Relaxed structures: Na2AgTlF6

One point defect at a time was put into Na2AgTlF6: Tl-on-Ag antisite; Tl vacancy. The perfect cell has 40 atoms. Its lattice was held, and the atoms relaxed.

Na2AgTlF6 (R3), relaxed in SOGGA (VASP):
{"group": "R3", "cell": {"a": 5.834, "c": 15.334}, "sites": [["Ag", "3a", 0, 0, 0.7894], ["F", "9b", 0.012, 0.3669, 0.5667], ["F", "9b", 0.0533, 0.6761, 0.061], ["Na", "3a", 0, 0, 0.0011], ["Na", "3a", 0, 0, 0.5072], ["Tl", "3a", 0, 0, 0.299]]}

A neutral Tl-on-Ag antisite in Na2AgTlF6 (R3), 40-atom cell, relaxed in HSE06 (our DFT code):
{"group": "R3", "cell": {"a": 11.733, "c": 15.596}, "sites": [["Ag", "9b", 0.1659, 0.8325, 0.5497], ["F", "9b", 0.0012, 0.3221, 0.4327], ["F", "9b", 0.0026, 0.8364, 0.0924], ["F", "9b", 0.0295, 0.1827, 0.9398], ["F", "9b", 0.0359, 0.6889, 0.9382], ["F", "9b", 0.1351, 0.4506, 0.9392], ["F", "9b", 0.1437, 0.008, 0.6076], ["F", "9b", 0.1583, 0.6677, 0.094], ["F", "9b", 0.1686, 0.1543, 0.7646], ["Na", "3a", 0, 0, 0.0005], ["Na", "3a", 0, 0, 0.4937], ["Na", "9b", 0.0071, 0.5019, 0.4933], ["Na", "9b", 0.1668, 0.83, 0.3371], ["Tl", "3a", 0, 0, 0.2218], ["Tl", "3a", 0, 0, 0.7002], ["Tl", "9b", 0.0033, 0.5, 0.6994]]}

A neutral Tl-on-Ag antisite in Na2AgTlF6 (R3), 40-atom cell, relaxed in PBEsol (our DFT code):
{"group": "R3", "cell": {"a": 11.678, "c": 15.406}, "sites": [["Ag", "9b", 0.0009, 0.5022, 0.2125], ["F", "9b", 0.0009, 0.8396, 0.0939], ["F", "9b", 0.0025, 0.8231, 0.4302], ["F", "9b", 0.0054, 0.3207, 0.4354], ["F", "9b", 0.0245, 0.1831, 0.9389], ["F", "9b", 0.0323, 0.689, 0.9371], ["F", "9b", 0.1385, 0.4543, 0.9378], ["F", "9b", 0.1435, 0.0035, 0.607], ["F", "9b", 0.1725, 0.1542, 0.7676], ["Na", "3a", 0, 0, 0.4938], ["Na", "3a", 0, 0, 0.9981], ["Na", "9b", 0.0075, 0.5013, 0.4928], ["Na", "9b", 0.1668, 0.8296, 0.3355], ["Tl", "3a", 0, 0, 0.2197], ["Tl", "3a", 0, 0, 0.7017], ["Tl", "9b", 0.0037, 0.5003, 0.7004]]}

A neutral Tl-on-Ag antisite in Na2AgTlF6 (R3), 40-atom cell, relaxed in r2SCAN (our DFT code):
{"group": "R3", "cell": {"a": 11.654, "c": 15.25}, "sites": [["Ag", "9b", 0.0003, 0.5011, 0.2162], ["F", "9b", 0.0009, 0.8395, 0.095], ["F", "9b", 0.0016, 0.8259, 0.4279], ["F", "9b", 0.0069, 0.3241, 0.4335], ["F", "9b", 0.0284, 0.1799, 0.938], ["F", "9b", 0.0355, 0.6884, 0.9365], ["F", "9b", 0.1305, 0.4473, 0.9355], ["F", "9b", 0.1449, 0.0087, 0.606], ["F", "9b", 0.1729, 0.1569, 0.7661], ["Na", "3a", 0, 0, 0.0028], ["Na", "3a", 0, 0, 0.4942], ["Na", "9b", 0.0072, 0.5016, 0.4927], ["Na", "9b", 0.1662, 0.8294, 0.3364], ["Tl", "3a", 0, 0, 0.2284], ["Tl", "3a", 0, 0, 0.7023], ["Tl", "9b", 0.0043, 0.4997, 0.7006]]}

A neutral Tl-on-Ag antisite in Na2AgTlF6 (R3), 40-atom cell, relaxed in SOGGA (VASP):
{"group": "R3", "cell": {"a": 11.667, "c": 15.334}, "sites": [["Ag", "9b", 0.0013, 0.503, 0.2122], ["F", "9b", 0.0018, 0.8229, 0.4302], ["F", "9b", 0.0024, 0.8412, 0.095], ["F", "9b", 0.0078, 0.3211, 0.4354], ["F", "9b", 0.023, 0.1824, 0.9388], ["F", "9b", 0.0327, 0.6905, 0.9369], ["F", "9b", 0.1372, 0.4537, 0.9364], ["F", "9b", 0.1431, 0.0024, 0.6073], ["F", "9b", 0.1733, 0.1548, 0.7679], ["Na", "3a", 0, 0, 0.4941], ["Na", "3a", 0, 0, 0.9989], ["Na", "9b", 0.0073, 0.5009, 0.4923], ["Na", "9b", 0.1659, 0.8285, 0.3349], ["Tl", "3a", 0, 0, 0.2212], ["Tl", "3a", 0, 0, 0.7025], ["Tl", "9b", 0.0039, 0.4991, 0.7004]]}

A neutral Tl vacancy in Na2AgTlF6 (R3), 40-atom cell, spin-polarized, relaxed in HSE06 (our DFT code):
{"group": "R3", "cell": {"a": 11.733, "c": 15.596}, "sites": [["Ag", "3a", 0, 0, 0.2112], ["Ag", "9b", 0.0024, 0.5091, 0.1991], ["F", "9b", 0.007, 0.3218, 0.4322], ["F", "9b", 0.017, 0.8505, 0.0925], ["F", "9b", 0.0186, 0.1932, 0.9386], ["F", "9b", 0.0297, 0.687, 0.9419], ["F", "9b", 0.0405, 0.1802, 0.6024], ["F", "9b", 0.1538, 0.4715, 0.9406], ["F", "9b", 0.1581, 0.6977, 0.4491], ["F", "9b", 0.1641, 0.68, 0.1104], ["Na", "3a", 0, 0, 0.5206], ["Na", "3a", 0, 0, 0.9907], ["Na", "9b", 0.1652, 0.3339, 0.8211], ["Na", "9b", 0.1815, 0.3712, 0.3268], ["Tl", "9b", 0.1652, 0.3374, 0.0309]]}

A neutral Tl vacancy in Na2AgTlF6 (R3), 40-atom cell, spin-polarized, relaxed in PBEsol (our DFT code):
{"group": "R3", "cell": {"a": 11.678, "c": 15.406}, "sites": [["Ag", "3a", 0, 0, 0.206], ["Ag", "9b", 0.0015, 0.5083, 0.2001], ["F", "9b", 0.009, 0.3217, 0.4327], ["F", "9b", 0.0168, 0.8539, 0.094], ["F", "9b", 0.0176, 0.1939, 0.9371], ["F", "9b", 0.0291, 0.6857, 0.9402], ["F", "9b", 0.0422, 0.1803, 0.6061], ["F", "9b", 0.1584, 0.4768, 0.9384], ["F", "9b", 0.1612, 0.6977, 0.4488], ["F", "9b", 0.1621, 0.6753, 0.1119], ["Na", "3a", 0, 0, 0.5225], ["Na", "3a", 0, 0, 0.9881], ["Na", "9b", 0.1654, 0.3341, 0.8203], ["Na", "9b", 0.1797, 0.3683, 0.3268], ["Tl", "9b", 0.1667, 0.3389, 0.0313]]}

A neutral Tl vacancy in Na2AgTlF6 (R3), 40-atom cell, spin-polarized, relaxed in r2SCAN (our DFT code):
{"group": "R3", "cell": {"a": 11.654, "c": 15.25}, "sites": [["Ag", "3a", 0, 0, 0.2092], ["Ag", "9b", 0.0007, 0.5094, 0.201], ["F", "9b", 0.0096, 0.3209, 0.4337], ["F", "9b", 0.0137, 0.8503, 0.0923], ["F", "9b", 0.0192, 0.1926, 0.9371], ["F", "9b", 0.0322, 0.6847, 0.9385], ["F", "9b", 0.0438, 0.1808, 0.6087], ["F", "9b", 0.1523, 0.4727, 0.9374], ["F", "9b", 0.1581, 0.6959, 0.447], ["F", "9b", 0.1654, 0.6763, 0.1118], ["Na", "3a", 0, 0, 0.5254], ["Na", "3a", 0, 0, 0.9899], ["Na", "9b", 0.1637, 0.3337, 0.8199], ["Na", "9b", 0.1796, 0.3687, 0.3262], ["Tl", "9b", 0.1668, 0.3391, 0.0316]]}

A neutral Tl vacancy in Na2AgTlF6 (R3), 40-atom cell, spin-polarized, relaxed in SOGGA (VASP):
{"group": "R3", "cell": {"a": 11.667, "c": 15.334}, "sites": [["Ag", "3a", 0, 0, 0.2054], ["Ag", "9b", 0.0011, 0.5078, 0.2006], ["F", "9b", 0.0087, 0.3203, 0.4334], ["F", "9b", 0.0164, 0.8536, 0.0942], ["F", "9b", 0.0182, 0.1943, 0.9373], ["F", "9b", 0.0285, 0.6852, 0.9396], ["F", "9b", 0.0426, 0.1807, 0.6071], ["F", "9b", 0.159, 0.4771, 0.9377], ["F", "9b", 0.1613, 0.6731, 0.1108], ["F", "9b", 0.1627, 0.6981, 0.449], ["Na", "3a", 0, 0, 0.523], ["Na", "3a", 0, 0, 0.9876], ["Na", "9b", 0.1647, 0.3334, 0.8198], ["Na", "9b", 0.1788, 0.3669, 0.327], ["Tl", "9b", 0.1676, 0.3394, 0.0314]]}
